Relaxed structures: V2H

In V2H, one V atom in 24 was replaced by Cr or Bi. All runs used one cell of 36 atoms, in which the atoms and the lattice relaxed.

V2H (C2/m), relaxed in r2SCAN+rVV10:
{"group": "C2/m", "cell": {"a": 4.408, "b": 2.929, "c": 4.419, "beta": 97.3}, "sites": [["H", "2a", 0, 0, 0], ["V", "4i", 0.2299, 0.5, 0.2669]]}

Cr substituting for V in V2H (C2/m), 1 in 24, relaxed in PBE:
36
Lattice="-2.7456 4.4428 4.3939 -2.7456 -4.4428 4.3939 6.0828 4.4428 4.443" pbc="T T T"
V -1.395 -1.468 3.218
Cr 0.79 0 3.188
V -1.395 1.468 3.218
V 0.795 2.974 3.233
H -0.474 0 4.407
H 1.691 1.779 4.447
H 3.861 2.76 4.423
H -0.552 2.875 4.402
H 1.709 4.443 4.458
V -1.875 -2.982 5.603
V 0.349 -1.464 5.571
V -1.87 0 5.571
V 0.349 1.464 5.571
V -1.875 2.982 5.603
V 2.553 2.982 5.613
V 0.329 4.443 5.59
V 4.743 4.443 5.618
V -4.153 0 7.622
V 0.262 0 7.618
V -1.95 1.469 7.627
V 0.224 2.989 7.648
V 0.224 5.896 7.648
V 2.455 1.473 7.661
V 2.471 4.443 7.666
V 2.455 7.413 7.661
H 3.289 0 8.782
H -3.297 1.568 8.795
H 1.116 1.683 8.817
H -1.055 2.664 8.841
H 3.338 2.902 8.83
H 1.098 4.443 8.801
H 3.338 5.984 8.83
V -0.192 1.46 10.007
V 2.003 2.971 10.014
V -0.216 4.443 10.006
V 2.003 5.915 10.014

Cr substituting for V in V2H (C2/m), 1 in 24, relaxed in r2SCAN+rVV10:
36
Lattice="-2.7459 4.3917 4.3699 -2.7459 -4.3917 4.3699 6.0397 4.3917 4.3913" pbc="T T T"
V -1.396 -1.451 3.202
Cr 0.773 0 3.173
V -1.396 1.451 3.202
V 0.783 2.934 3.217
H -0.501 0 4.367
H 1.679 1.664 4.424
H -0.569 2.877 4.367
H 3.829 2.88 4.375
H 1.66 4.392 4.39
V 0.321 -1.451 5.528
V -1.88 0 5.533
V 0.321 1.451 5.528
V 0.314 4.392 5.543
V 4.699 4.392 5.546
V -1.884 -2.948 5.566
V -1.884 2.948 5.566
V 2.515 2.937 5.56
V -4.156 0 7.579
V 0.234 0 7.571
V -1.963 1.458 7.587
V 2.428 1.462 7.595
V 0.206 2.947 7.591
V 2.43 4.392 7.604
V 0.206 5.836 7.591
V 2.428 7.321 7.595
H 3.277 0 8.74
H -3.315 1.514 8.737
H 1.083 1.511 8.745
H 1.078 4.392 8.743
H -1.067 2.728 8.794
H 3.296 2.891 8.751
H 3.296 5.893 8.751
V -0.231 1.455 9.93
V 1.962 2.931 9.925
V -0.244 4.392 9.92
V 1.962 5.852 9.925

Bi substituting for V in V2H (C2/m), 1 in 24, relaxed in PBE:
36
Lattice="-2.5379 4.6497 4.2975 -2.5379 -4.6497 4.2975 6.2872 4.6497 4.7613" pbc="T T T"
V -1.457 -1.607 3.044
V -1.457 1.607 3.044
V 0.827 3.086 3.203
Bi 0.778 0 3.297
H -0.373 3.659 4.338
H 1.886 2.314 4.451
H -2.194 -1.488 4.639
H -2.194 1.488 4.639
H 4.041 2.444 4.557
H 2.256 4.65 4.963
V -1.628 -3.02 5.373
V -1.613 0 5.443
V -1.628 3.02 5.373
V 0.587 4.65 5.544
V 0.642 -1.621 5.594
V 0.642 1.621 5.594
V 2.858 3.129 5.713
V 5.053 4.65 5.814
H 0.047 0 6.013
V -3.892 0 7.42
V -1.711 1.564 7.5
V 0.548 3.085 7.595
V 0.548 6.215 7.595
V 0.526 0 7.68
V 2.712 1.522 7.74
V 2.722 4.65 7.739
V 2.712 7.778 7.74
H 3.294 0 8.523
H -2.911 0.991 8.636
H -0.652 2.336 8.749
H 1.504 2.206 8.855
H 1.915 4.65 9.333
V 0.32 1.521 10.01
V 0.27 4.65 9.956
V 2.475 3.102 10.088
V 2.475 6.198 10.088

Bi substituting for V in V2H (C2/m), 1 in 24, relaxed in r2SCAN+rVV10:
36
Lattice="-2.5195 4.6135 4.2611 -2.5195 -4.6135 4.2611 6.2418 4.6135 4.7211" pbc="T T T"
V -1.438 -1.59 3.025
V -1.438 1.59 3.025
V 0.822 3.055 3.178
Bi 0.775 0 3.267
H -0.369 3.629 4.301
H 1.871 2.301 4.416
H 4.012 2.421 4.518
H -2.175 -1.479 4.602
H -2.175 1.479 4.602
H 2.231 4.614 4.917
V -1.616 -3.001 5.33
V -1.616 3.001 5.33
V -1.594 0 5.384
V 0.638 -1.602 5.54
V 0.638 1.602 5.54
V 0.576 4.614 5.501
V 2.838 3.106 5.662
V 5.025 4.614 5.769
H 0.043 0 5.966
V -3.866 0 7.358
V -1.698 1.559 7.439
V 0.538 3.064 7.538
V 0.538 6.163 7.538
V 0.522 0 7.617
V 2.69 1.509 7.676
V 2.701 4.614 7.673
V 2.69 7.718 7.676
H 3.267 0 8.449
H -2.889 0.984 8.562
H -0.649 2.313 8.677
H 1.493 2.192 8.779
H 1.903 4.614 9.254
V 0.319 1.508 9.923
V 0.264 4.614 9.857
V 2.46 3.078 10
V 2.46 6.149 10
